ZrFe2Sn (Fm-3m)

ZrFe2Sn was modelled from TiCo2Sn (Fm-3m) by replacing Ti by Zr, then replacing Co by Fe.

The geometry is from PBEsol (GPAW, 650 eV cutoff) under symmetry constraints. Single-point runs followed with the hybrid HSEsol (VASP). Values from the machine-learned potential PET-OMat-S and r2SCAN (VASP) follow a separate relaxation.

Computing times, on virtual CPUs of a shared Intel Xeon server
Method | k-points | One run
PBEsol (GPAW) | 10×10×10 | 60 s on 2 CPUs
r2SCAN (VASP) | 10×10×10 | not given
HSEsol (VASP) | 6×6×6 | not given
PET-OMat-S | n/a | under 1 s on 1 CPU
One run is the wall time to compute the 4-atom cell from scratch, at fixed geometry with those k-points, plus any analysis of its bands, orbitals and charges, which differs between methods.

The properties listed below are for a state with no moment on Fe.

Property | Method and value
Band gap (eV) | PBEsol gives 0.00, HSEsol gives 1.63, r2SCAN gives 0.42
Formation energy (eV/atom) | PBEsol gives −0.317, PET-OMat-S gives −0.224, r2SCAN gives −0.042
Volume per atom (Å³) | PBEsol gives 14.62, PET-OMat-S gives 15.18, r2SCAN gives 14.89
Bulk modulus (GPa) | PET-OMat-S gives 149, r2SCAN gives 187
Harmonic-mean hole mass (m_e) | r2SCAN gives 0.36
Shear modulus (GPa) | PET-OMat-S gives 97, r2SCAN gives 116
Debye temperature from elasticity (K) | PET-OMat-S gives 442, r2SCAN gives 482
Highest TO phonon at Γ (cm⁻¹) | PET-OMat-S gives 227, r2SCAN gives 250

It has no band gap in PBEsol.

At 0 K, PBEsol in the program VASP finds no imaginary vibration at the zone centre.

{"space_group": "Fm-3m (No. 225)", "abc_angstrom": [6.161, 6.161, 6.161], "angles": [90, 90, 90], "sites": [["Zr", "4b", 0, 0, 0.5], ["Fe", "8c", 0.25, 0.25, 0.25], ["Sn", "4a", 0, 0, 0]]}